Crystal record: In2SbCl (P-6m2)

The starting structure is that of GaSe (P6_3/mmc), with Se replaced by equal parts of Sb and Cl and Ga replaced by In in one ordered arrangement.

How was it computed?
The geometry is from rev-vdW-DF2 (VASP, 450 eV cutoff) under symmetry constraints. Single-point runs followed with the hybrid HSE06 (VASP) and r2SCAN (VASP).

Computing times, on virtual CPUs of a shared server
Method | k-points | One run
rev-vdW-DF2 (VASP) | 6×6×2 | 2.6 min on 4 CPUs
r2SCAN (VASP) | 6×6×2 | 11 min on 1 CPU
HSE06 (VASP) | 3×3×1 | 6.7 min on 1 CPU
One run is the wall time to compute the 8-atom cell from scratch, at fixed geometry with those k-points, plus any analysis of its bands, orbitals and charges, which differs between methods.

Spin-orbit coupling is left out of the properties listed below, though the crystal holds Sb.

What does the calculation predict?
Band gap (eV): rev-vdW-DF2 gives 0.06, HSE06 gives 0.44, r2SCAN gives 0.20
Formation energy (eV/atom): rev-vdW-DF2 gives −0.253
Volume per atom (Å³): rev-vdW-DF2 gives 39.06

Local-orbital LDA in the program SIESTA has no result, as its relaxation didn't settle in 14 steps.

Where are the atoms?
The crystal is hexagonal (P-6m2). Its primitive cell in POSCAR format:
In2SbCl
1.0
4.8877 0 0
-2.4438 4.2329 0
0 0 15.1048
Cl In Sb
2 4 2
Direct
0 0 0.3187
0 0 0.6813
0 0 0.8758
0.3333 0.6667 0.3761
0.3333 0.6667 0.6239
0 0 0.1242
0.3333 0.6667 0.8416
0.3333 0.6667 0.1584